Computed properties of Ni2PdSn4 (P1)

This crystal was derived from Ni3Sn4 (C2/m) by replacing 33.3% of the Ni by Pd in an ordered pattern.

The geometry is from r2SCAN (500 eV cutoff). Single-point runs followed with the hybrid HSE06. Values from PBEsol follow a separate relaxation.

Computing times, on virtual CPUs of a shared AMD EPYC server
Method | k-points | One run
r2SCAN | 5×5×5 | 3.9 min on 6 CPUs
PBEsol | 5×5×5 | 1.9 min on 6 CPUs
HSE06 | 5×5×5 | 13 min on 12 CPUs
One run is the wall time to compute the 14-atom cell from scratch, at fixed geometry with those k-points, plus any analysis of its bands, orbitals and charges, which differs between methods.

The properties listed below are for a state with no moment on Ni. HSE06 tends to make a metal's bands too wide and its moments too large, so a GGA is often nearer to measurement. The density of states is a broadened average over interpolated bands, and can be 20% or more from the value at the Fermi level itself.

The crystal is triclinic (P1). Its primitive cell in POSCAR format:
Ni2PdSn4
1.0
6.202 -2.0568 0.0078
-1.3596 4.1307 5.1066
-1.3739 -4.1388 5.1093
Pd Ni Sn
2 4 8
Direct
0.9989 0.9989 0.9969
0.436 0.7724 0.5568
0.9991 0.498 0.4994
0.4356 0.2794 0.0614
0.5639 0.7185 0.9455
0.5685 0.23 0.4399
0.3395 0.4823 0.3167
0.3596 0.0042 0.8175
0.6634 0.5022 0.6867
0.643 0.0092 0.1727
0.847 0.5459 0.1369
0.8575 0.0637 0.6182
0.1444 0.4508 0.8761
0.1434 0.9446 0.3752

Method | Formation energy (eV/atom) | Volume per atom (Å³) | Density of states within 0.4 eV of E_F (states/eV per atom)
r2SCAN | −0.245 | 18.73 | 0.40
HSE06 | n/a | n/a | 0.32
PBEsol | −0.351 | 18.41 | 0.42

It has no band gap in r2SCAN, and the states at the Fermi level are mainly Sn p and Ni d. It has none in HSE06 either.

At 0 K, the machine-learned potential MACE-MPA-0 finds no imaginary vibration at the zone centre. Its r2SCAN energy of mixing from Ni3Sn4 and Pd3Sn4 in the C2/m structure is +13 meV/atom.